Relaxed structures: TiNb2Ru6Al3

Films of TiNb2Ru6Al3 with (001) faces were cut to different thicknesses. Each has the bulk's composition, and bare surfaces. Indices refer to the conventional cell of the ordered crystal (Immm). On the cubic axes of the simpler crystal in which Ti and Nb aren't told apart, (001) is of the type {110}. The in-plane lattice was held at the bulk's, and all atoms relaxed.

TiNb2Ru6Al3 (Immm), relaxed in PBEsol:
{"group": "Immm", "cell": {"a": 4.308, "b": 6.091, "c": 12.922}, "sites": [["Al", "2a", 0, 0, 0], ["Al", "4i", 0, 0, 0.3339], ["Nb", "4j", 0, 0.5, 0.3342], ["Ru", "4h", 0, 0.2476, 0.5], ["Ru", "8l", 0, 0.2513, 0.166], ["Ti", "2d", 0, 0.5, 0]]}

The (001) surface of TiNb2Ru6Al3 (Immm), 6.5 Å film, relaxed in r2SCAN:
12
Lattice="6.119 0.0005 0 -0.0004 4.3276 0 0 0 17.2929" pbc="T T F"
Al 0 0 6.405
Nb 3.06 0 6.533
Ru 1.471 2.164 6.6
Ru 4.647 2.164 6.6
Ru 1.544 0 8.646
Ru 4.575 0 8.646
Ti 0 2.164 8.646
Al 3.059 2.164 8.646
Ru 1.471 2.164 10.693
Ru 4.647 2.164 10.693
Nb 3.06 0 10.76
Al 0 0 10.888

The (001) surface of TiNb2Ru6Al3 (Immm), 6.5 Å film, relaxed in PBEsol:
12
Lattice="6.0914 0.0005 0 -0.0004 4.3077 0 0 0 17.2929" pbc="T T F"
Al 0 0 6.393
Nb 3.046 0 6.544
Ru 1.467 2.154 6.612
Ru 4.624 2.154 6.612
Ru 1.531 0 8.646
Ru 4.56 0 8.646
Ti 0 2.154 8.646
Al 3.046 2.154 8.646
Nb 3.046 0 10.749
Ru 1.467 2.154 10.681
Ru 4.624 2.154 10.681
Al 0 0 10.9

The (001) surface of TiNb2Ru6Al3 (Immm), 12.9 Å film, relaxed in r2SCAN:
24
Lattice="6.119 0.0005 0 -0.0004 4.3276 0 0 0 23.7547" pbc="T T F"
Al 0 0 6.433
Nb 3.06 0 6.517
Ru 1.459 2.164 6.575
Ru 4.66 2.164 6.575
Ru 1.534 0 8.621
Ru 4.585 0 8.621
Ti 0 2.164 8.637
Al 3.059 2.164 8.626
Al 0 0 10.799
Nb 3.06 0 10.784
Ru 1.521 2.164 10.791
Ru 4.597 2.164 10.791
Ru 1.538 0 12.964
Ru 4.581 0 12.964
Nb 0 2.164 12.971
Al 3.059 2.164 12.956
Al 0 0 15.129
Ti 3.06 0 15.118
Ru 1.525 2.164 15.134
Ru 4.594 2.164 15.134
Ru 1.6 0 17.18
Ru 4.519 0 17.18
Nb 0 2.164 17.238
Al 3.059 2.164 17.322

The (001) surface of TiNb2Ru6Al3 (Immm), 12.9 Å film, relaxed in PBEsol:
24
Lattice="6.0914 0.0005 0 -0.0004 4.3077 0 0 0 23.7547" pbc="T T F"
Al 0 0 6.43
Nb 3.046 0 6.536
Ru 1.454 2.154 6.607
Ru 4.637 2.154 6.607
Ru 1.525 0 8.637
Ru 4.566 0 8.637
Ti 0 2.154 8.65
Al 3.046 2.154 8.646
Al 0 0 10.805
Nb 3.046 0 10.783
Ru 1.513 2.154 10.797
Ru 4.578 2.154 10.797
Al 3.046 2.154 12.95
Ru 1.533 0 12.957
Ru 4.559 0 12.957
Nb 0 2.154 12.972
Al 0 0 15.108
Ti 3.046 0 15.105
Ru 1.52 2.154 15.118
Ru 4.571 2.154 15.118
Ru 1.592 0 17.148
Ru 4.5 0 17.148
Nb 0 2.154 17.219
Al 3.046 2.154 17.325

The (001) surface of TiNb2Ru6Al3 (Immm), 19.4 Å film, relaxed in r2SCAN:
36
Lattice="6.119 0.0005 0 -0.0004 4.3276 0 0 0 30.2165" pbc="T T F"
Al 0 0 6.424
Nb 3.06 0 6.511
Ru 1.456 2.164 6.552
Ru 4.662 2.164 6.552
Ru 1.534 0 8.601
Ru 4.585 0 8.601
Ti 0 2.164 8.628
Al 3.059 2.164 8.614
Al 0 0 10.788
Nb 3.06 0 10.784
Ru 1.522 2.164 10.766
Ru 4.596 2.164 10.766
Ru 1.538 0 12.945
Ru 4.581 0 12.945
Nb 0 2.164 12.966
Al 3.059 2.164 12.957
Al 0 0 15.108
Ti 3.06 0 15.108
Ru 1.542 2.164 15.108
Ru 4.577 2.164 15.108
Ru 1.538 0 17.271
Ru 4.581 0 17.271
Nb 0 2.164 17.251
Al 3.059 2.164 17.26
Al 0 0 19.429
Nb 3.06 0 19.433
Ru 1.522 2.164 19.451
Ru 4.596 2.164 19.451
Ru 1.534 0 21.616
Ru 4.585 0 21.616
Ti 0 2.164 21.589
Al 3.059 2.164 21.602
Nb 3.06 0 23.705
Ru 1.456 2.164 23.664
Ru 4.662 2.164 23.664
Al 0 0 23.793

The (001) surface of TiNb2Ru6Al3 (Immm), 19.4 Å film, relaxed in PBEsol:
36
Lattice="6.0914 0.0005 0 -0.0004 4.3077 0 0 0 30.2165" pbc="T T F"
Al 0 0 6.435
Nb 3.046 0 6.546
Ru 1.453 2.154 6.602
Ru 4.638 2.154 6.602
Ru 1.524 0 8.633
Ru 4.567 0 8.633
Al 3.046 2.154 8.648
Ti 0 2.154 8.655
Al 0 0 10.807
Nb 3.046 0 10.797
Ru 1.514 2.154 10.789
Ru 4.577 2.154 10.789
Ru 1.532 0 12.956
Ru 4.559 0 12.956
Nb 0 2.154 12.976
Al 3.046 2.154 12.964
Al 0 0 15.108
Ti 3.046 0 15.108
Ru 1.537 2.154 15.108
Ru 4.555 2.154 15.108
Nb 0 2.154 17.24
Ru 1.532 0 17.26
Ru 4.559 0 17.26
Al 3.046 2.154 17.253
Al 0 0 19.409
Nb 3.046 0 19.419
Ru 1.514 2.154 19.428
Ru 4.577 2.154 19.428
Ru 1.524 0 21.584
Ru 4.567 0 21.584
Ti 0 2.154 21.561
Al 3.046 2.154 21.568
Ru 1.453 2.154 23.615
Ru 4.638 2.154 23.615
Nb 3.046 0 23.67
Al 0 0 23.782
